Relaxed structures: Pb4SnTe5

In Pb4SnTe5, every Pb atom was replaced by Sr or Cd. Each began in the structure of Pb4SnTe5, and the atoms and the lattice relaxed within its symmetry.

Pb4SnTe5 (R-3m), relaxed in SOGGA (VASP):
{"group": "R-3m", "cell": {"a": 4.507, "c": 55.257}, "sites": [["Pb", "6c", 0, 0, 0.2004], ["Pb", "6c", 0, 0, 0.3989], ["Sn", "3a", 0, 0, 0], ["Te", "3b", 0, 0, 0.5], ["Te", "6c", 0, 0, 0.0992], ["Te", "6c", 0, 0, 0.3017]]}

Sr4SnTe5 (R-3m), relaxed in PBEsol (our DFT code):
{"group": "R-3m", "cell": {"a": 4.631, "c": 56.882}, "sites": [["Sn", "3a", 0, 0, 0], ["Sr", "6c", 0, 0, 0.2005], ["Sr", "6c", 0, 0, 0.3986], ["Te", "3b", 0, 0, 0.5], ["Te", "6c", 0, 0, 0.0991], ["Te", "6c", 0, 0, 0.3022]]}

Sr4SnTe5 (R-3m), relaxed in SOGGA (VASP):
{"group": "R-3m", "cell": {"a": 4.615, "c": 56.735}, "sites": [["Sn", "3a", 0, 0, 0], ["Sr", "6c", 0, 0, 0.2005], ["Sr", "6c", 0, 0, 0.3985], ["Te", "3b", 0, 0, 0.5], ["Te", "6c", 0, 0, 0.099], ["Te", "6c", 0, 0, 0.3025]]}

Sr4SnTe5 (R-3m), relaxed in r2SCAN+rVV10 (our DFT code):
{"group": "R-3m", "cell": {"a": 4.673, "c": 57.336}, "sites": [["Sn", "3a", 0, 0, 0], ["Sr", "6c", 0, 0, 0.2005], ["Sr", "6c", 0, 0, 0.3986], ["Te", "3b", 0, 0, 0.5], ["Te", "6c", 0, 0, 0.099], ["Te", "6c", 0, 0, 0.3022]]}

Cd4SnTe5 (R-3m), unstable to distortion according to a learned potential, relaxed in SOGGA (VASP):
{"group": "R-3m", "cell": {"a": 4.253, "c": 52.212}, "sites": [["Cd", "6c", 0, 0, 0.1989], ["Cd", "6c", 0, 0, 0.4028], ["Sn", "3a", 0, 0, 0], ["Te", "3b", 0, 0, 0.5], ["Te", "6c", 0, 0, 0.1005], ["Te", "6c", 0, 0, 0.2981]]}

Cd4SnTe5 (R-3m), unstable to distortion according to a learned potential, relaxed in r2SCAN+rVV10 (our DFT code):
{"group": "R-3m", "cell": {"a": 4.308, "c": 52.802}, "sites": [["Cd", "6c", 0, 0, 0.199], ["Cd", "6c", 0, 0, 0.4027], ["Sn", "3a", 0, 0, 0], ["Te", "3b", 0, 0, 0.5], ["Te", "6c", 0, 0, 0.1005], ["Te", "6c", 0, 0, 0.2981]]}

Cd4SnTe5 (R-3m), unstable to distortion according to a learned potential, relaxed in HSE06 (our DFT code):
{"group": "R-3m", "cell": {"a": 4.328, "c": 53.05}, "sites": [["Cd", "6c", 0, 0, 0.199], ["Cd", "6c", 0, 0, 0.4026], ["Sn", "3a", 0, 0, 0], ["Te", "3b", 0, 0, 0.5], ["Te", "6c", 0, 0, 0.1004], ["Te", "6c", 0, 0, 0.2982]]}

Cd4SnTe5 (R-3m), held on the lattice of Pb4SnTe5, relaxed in r2SCAN (our DFT code):
{"group": "R-3m", "cell": {"a": 4.596, "c": 56.373}, "sites": [["Cd", "6c", 0, 0, 0.1986], ["Cd", "6c", 0, 0, 0.4033], ["Sn", "3a", 0, 0, 0], ["Te", "3b", 0, 0, 0.5], ["Te", "6c", 0, 0, 0.0998], ["Te", "6c", 0, 0, 0.2987]]}

Cd4SnTe5 (R-3m), held on the lattice of Pb4SnTe5, relaxed in PBEsol (our DFT code):
{"group": "R-3m", "cell": {"a": 4.533, "c": 55.572}, "sites": [["Cd", "6c", 0, 0, 0.1985], ["Cd", "6c", 0, 0, 0.4035], ["Sn", "3a", 0, 0, 0], ["Te", "3b", 0, 0, 0.5], ["Te", "6c", 0, 0, 0.0996], ["Te", "6c", 0, 0, 0.2988]]}

Cd4SnTe5 (R-3m), held on the lattice of Pb4SnTe5, relaxed in SOGGA (VASP):
{"group": "R-3m", "cell": {"a": 4.506, "c": 55.27}, "sites": [["Cd", "6c", 0, 0, 0.1986], ["Cd", "6c", 0, 0, 0.4033], ["Sn", "3a", 0, 0, 0], ["Te", "3b", 0, 0, 0.5], ["Te", "6c", 0, 0, 0.0997], ["Te", "6c", 0, 0, 0.2988]]}

Cd4SnTe5 (R-3m), held on the lattice of Pb4SnTe5, relaxed in r2SCAN+rVV10 (our DFT code):
{"group": "R-3m", "cell": {"a": 4.566, "c": 55.97}, "sites": [["Cd", "6c", 0, 0, 0.1987], ["Cd", "6c", 0, 0, 0.4032], ["Sn", "3a", 0, 0, 0], ["Te", "3b", 0, 0, 0.5], ["Te", "6c", 0, 0, 0.1], ["Te", "6c", 0, 0, 0.2985]]}

Cd4SnTe5 (R-3m), held on the lattice of Pb4SnTe5, relaxed in HSE06 (our DFT code):
{"group": "R-3m", "cell": {"a": 4.585, "c": 56.21}, "sites": [["Cd", "6c", 0, 0, 0.1987], ["Cd", "6c", 0, 0, 0.403], ["Sn", "3a", 0, 0, 0], ["Te", "3b", 0, 0, 0.5], ["Te", "6c", 0, 0, 0.0997], ["Te", "6c", 0, 0, 0.2988]]}
